Crystal record: PbNiSn (I41/acd)

The starting structure is that of PdSn2 (I41/acd), with Pd replaced by Ni, and the Sn on one of its sites replaced by Pb.

VASP relaxed the atoms and the lattice in PBE, with PBE PAW potentials (Ni_pv, Sn_d, Pb_d), a 520 eV cutoff, Gaussian smearing of 0.1 eV and 4×4×4 k-points along the computed cell's own vectors. The spins are collinear and spin–orbit coupling is left out, so no moment has an orbital part. An atom's moment is the part within a sphere round it, so the atoms' moments needn't add up to the cell's.

Computing times, on virtual CPUs of a shared server
Method | k-points | Work | Runs | Total CPU time
PBE (VASP) | 4×4×4 | 1 cell of 24 atoms, relaxed | 5 | 6.1 h
A total includes any relaxation, mostly from another method's geometry, and further runs for band edges, spin states, other properties or references, whose cells and meshes can differ.

The PBE formation energy is against the pure elements, each relaxed by the same method, and has no fitted corrections. In a test on known compounds, such values lay typically 0.05 eV per atom from measured enthalpies, and over 0.18 in one case of ten. It doesn't show whether the crystal is stable against other compounds.

The crystal is tetragonal (I41/acd). Its 24-atom cell in JSON:
{"lattice_angstrom": [[0.0, -6.4976, 0.0], [-6.4976, 0.0, 0.0], [3.2488, -3.2488, -12.3296]], "species": ["Ni", "Ni", "Ni", "Ni", "Ni", "Ni", "Ni", "Ni", "Sn", "Sn", "Sn", "Sn", "Sn", "Sn", "Sn", "Sn", "Pb", "Pb", "Pb", "Pb", "Pb", "Pb", "Pb", "Pb"], "fractional": [[0.3002, 0.1998, 0.3996], [0.5502, 0.4498, 0.8996], [0.9498, 0.0502, 0.1004], [0.6998, 0.8002, 0.6004], [0.4498, 0.5502, 0.1004], [0.1998, 0.3002, 0.6004], [0.8002, 0.6998, 0.3996], [0.0502, 0.9498, 0.8996], [0.6616, 0.8384, 0.0], [0.9116, 0.4116, 0.5], [0.5884, 0.0884, 0.5], [0.3384, 0.1616, 0.0], [0.0884, 0.9116, 0.5], [0.8384, 0.3384, 0.0], [0.1616, 0.6616, 0.0], [0.4116, 0.5884, 0.5], [0.125, 0.9288, 0.25], [0.8212, 0.125, 0.75], [0.4288, 0.625, 0.75], [0.625, 0.3212, 0.25], [0.625, 0.8212, 0.25], [0.9288, 0.625, 0.75], [0.3212, 0.125, 0.75], [0.125, 0.4288, 0.25]]}

Spin moments in μB, in the same order of atoms:
PBE: 0.00 0.00 0.00 0.00 0.00 0.00 0.00 0.00 0.00 0.00 0.00 0.00 0.00 0.00 0.00 0.00 0.00 0.00 0.00 0.00 0.00 0.00 0.00 0.00

Net spin moment of the 24-atom cell: PBE gives 0.00 μB
Formation energy: PBE gives −0.027 eV/atom
Volume: PBE gives 21.69 Å³ per atom

In PBE the state given has no atom with a moment of 0.1 μB or more, and no gap or one of under 0.1 eV. Its spins started with sizes of 1.5 μB on Ni. The crystal was first relaxed from a start with parallel spins, and two other patterns of signs were then tried at that geometry. Both ended with much the same moments as the first. An order that wasn't tried may lie lower. The relaxation kept the symmetry of the atoms and their starting spins. Any distortions of under 0.02 Å were then averaged out.